Relaxed structures: Mg4ZnO5

In Mg4ZnO5, one O atom in 15 (next to 5 Mg and 1 Zn) was replaced by Cl or As. All runs used one cell of 30 atoms, in which the atoms and the lattice relaxed.

Cl substituting for O (next to 5 Mg and 1 Zn) in Mg4ZnO5 (C2/m), 1 in 15, relaxed in PBEsol (VASP):
30
Lattice="5.0673 -4.5906 -0.0043 5.0673 4.5906 -0.0043 -3.6908 0 6.5165" pbc="T T T"
O 5.055 -1.53 0.004
O 5.033 1.56 0.011
O 5.033 4.561 0.011
Mg 3.675 -3.081 0.651
Mg 3.675 0.021 0.651
Mg 3.768 3.06 0.89
O 2.263 -1.53 1.201
O 7.353 0.006 1.261
O 2.286 1.524 1.265
Mg 6.013 -1.53 1.947
Mg 0.951 0.003 1.958
Mg 6.018 1.527 1.953
O 4.665 -3.068 2.564
O 4.665 0.008 2.564
O 4.724 3.06 2.634
Zn 3.14 -1.53 3.013
Zn -1.819 0.018 3.288
Zn 3.249 1.513 3.284
O 1.83 -3.023 3.94
O 1.83 -0.038 3.94
O 1.773 3.06 3.936
Mg 5.619 0.137 4.446
Mg 0.551 1.393 4.451
Mg 0.442 -1.53 4.587
Cl 4.13 -1.53 5.221
O -0.918 0.008 5.248
O 4.15 1.522 5.243
Mg 2.732 3.06 5.81
Mg 2.62 -3.204 5.938
Mg 2.62 0.144 5.938

As substituting for O (next to 5 Mg and 1 Zn) in Mg4ZnO5 (C2/m), 1 in 15, spin-polarized, relaxed in PBEsol (VASP):
30
Lattice="5.0517 -4.6752 -0.0697 5.0517 4.6752 -0.0697 -3.7619 0 6.5356" pbc="T T T"
O 5 -1.558 -0.023
O 5.049 1.608 -0.045
O 5.049 4.625 -0.045
Mg 3.672 -3.16 0.577
Mg 3.672 0.043 0.577
Mg 3.725 3.117 0.825
O 2.258 -1.558 1.242
O 7.338 0.052 1.262
O 2.286 1.507 1.332
Mg 5.986 -1.558 1.837
Mg 5.978 1.585 1.9
Mg 0.926 -0.027 1.969
O 4.637 -3.199 2.401
O 4.637 0.083 2.401
O 4.647 3.117 2.573
Zn 3.27 -1.558 2.906
Zn 3.179 -4.633 3.239
Zn 3.179 1.516 3.239
O 1.749 3.117 3.847
O 1.713 -3.14 3.912
O 1.713 0.023 3.912
Mg 5.495 0.136 4.329
Mg 0.443 1.422 4.399
Mg 0.416 -1.558 4.571
As 3.945 -1.558 5.072
O -1.011 -0.084 5.226
O 4.041 1.642 5.156
Mg 2.64 3.117 5.745
Mg 2.567 -3.335 5.902
Mg 2.567 0.218 5.902
